Magnetic moments of Ni6B2Sn5 (P-62m)

The starting structure is that of Rh6B2Sn5 (P-62m), with Rh replaced by Ni.

VASP relaxed the atoms and the lattice in PBE, with PBE PAW potentials (B, Ni_pv, Sn_d), a 520 eV cutoff, Gaussian smearing of 0.1 eV and 5×5×5 k-points along the computed cell's own vectors. The spins are collinear and spin–orbit coupling is left out, so no moment has an orbital part. An atom's moment is the part within a sphere round it, so the atoms' moments needn't add up to the cell's.

Computing times, on virtual CPUs of a shared Intel Xeon server
Method | k-points | Work | Runs | Total CPU time
PBE (VASP) | 5×5×5 | 1 cell of 13 atoms, relaxed | 7 | 6.5 h
A total includes any relaxation, mostly from another method's geometry, and further runs for band edges, spin states, other properties or references, whose cells and meshes can differ.

The PBE formation energy is against the pure elements, each relaxed by the same method, and has no fitted corrections. In a test on known compounds, such values lay typically 0.05 eV per atom from measured enthalpies, and over 0.18 in one case of ten. It doesn't show whether the crystal is stable against other compounds.

The crystal is hexagonal, P-62m (No. 189), with a = 6.455 Å, c = 5.385 Å. These and the sites are of the conventional cell, and the computed one has 13 atoms.

Element | Site | Position | Spin moment in PBE (μB)
B | 1b | 0, 0, 1/2 | 0.00
B | 1a | 0, 0, 0 | 0.00
Ni | 6i | 0, 0.2365, 0.2571 | 0.00
Sn | 3f | 0, 0.5905, 0 | 0.00
Sn | 2d | 1/3, 2/3, 1/2 | 0.00

Property | Method and value
Net spin moment of the 13-atom cell | PBE gives 0.00 μB
Formation energy | PBE gives −0.166 eV/atom
Volume | PBE gives 14.95 Å³ per atom

In PBE the state given has no atom with a moment of 0.1 μB or more, and no gap or one of under 0.1 eV. Its spins started with sizes of 1.5 μB on Ni. The crystal was first relaxed from a start with parallel spins, and two other patterns of signs were then tried at that geometry. Both ended with much the same moments as the first. An order that wasn't tried may lie lower. The relaxation kept the symmetry of the atoms and their starting spins. Any distortions of under 0.02 Å were then averaged out.